Relaxed structures: FeCoPt

In FeCoPt, every Pt atom was replaced by Ni or Pd. Each began in the structure of FeCoPt, and the atoms and the lattice relaxed within its symmetry.

FeCoNi (Imm2), spin-polarized, relaxed in PBEsol (VASP):
{"group": "Imm2", "cell": {"a": 2.442, "b": 3.515, "c": 7.452}, "sites": [["Co", "2a", 0, 0, 0.6661], ["Fe", "2a", 0, 0, 0.3328], ["Ni", "2a", 0, 0, 0.0012]]}

FeCoNi (Imm2), held on the lattice of FeCoPt, spin-polarized, relaxed in PBEsol (VASP):
{"group": "Imm2", "cell": {"a": 2.64, "b": 3.557, "c": 7.95}, "sites": [["Co", "2a", 0, 0, 0.668], ["Fe", "2a", 0, 0, 0.3306], ["Ni", "2a", 0, 0, 0.0013]]}
